Crystal record: Ga5AlN3Sb3 (R3)

This crystal was derived from Ga5AlAs3Sb3 (R3; itself made from GaAs by substitution) by replacing As by N.

PBEsol: plane-wave DFT (VASP), gave the structure

Computing times, on virtual CPUs of a shared server
Method | k-points | One run
PBEsol (VASP) | 5×5×5 | 2.6 min on 2 CPUs
One run is the wall time to compute the 12-atom cell from scratch, at fixed geometry with those k-points, plus any analysis of its bands, orbitals and charges, which differs between methods.

A machine-learned potential finds that this structure, once disturbed, distorts and gains at least 30 meV per atom. The density of states is a broadened average over interpolated bands, and can be 20% or more from the value at the Fermi level itself.

Property | PBEsol
Formation energy (eV/atom) | 0.104
Volume per atom (Å³) | 18.63
Density of states within 0.4 eV of E_F (states/eV per atom) | 0.36

It has no band gap in PBEsol. Local-orbital PBE in the program SIESTA disagrees on the volume per atom, giving 20.27 Å³. The machine-learned potential PET-OMat-S has no result, as it relaxes the crystal to another structure.

In PBEsol it is unstable against its elements.

{"space_group": "R3 (No. 146, hexagonal axes)", "abc_angstrom": [6.216, 6.216, 20.038], "angles": [90, 90, 120], "sites": [["Al", "3a", 0, 0, 0.1996], ["Ga", "9b", 0.0005, 0.3365, 0.313], ["Ga", "3a", 0, 0, 0.8598], ["Ga", "3a", 0, 0, 0.526], ["N", "3a", 0, 0, 0.957], ["N", "3a", 0, 0, 0.2922], ["N", "3a", 0, 0, 0.6233], ["Sb", "9b", 0.3238, 0.0007, 0.117]]}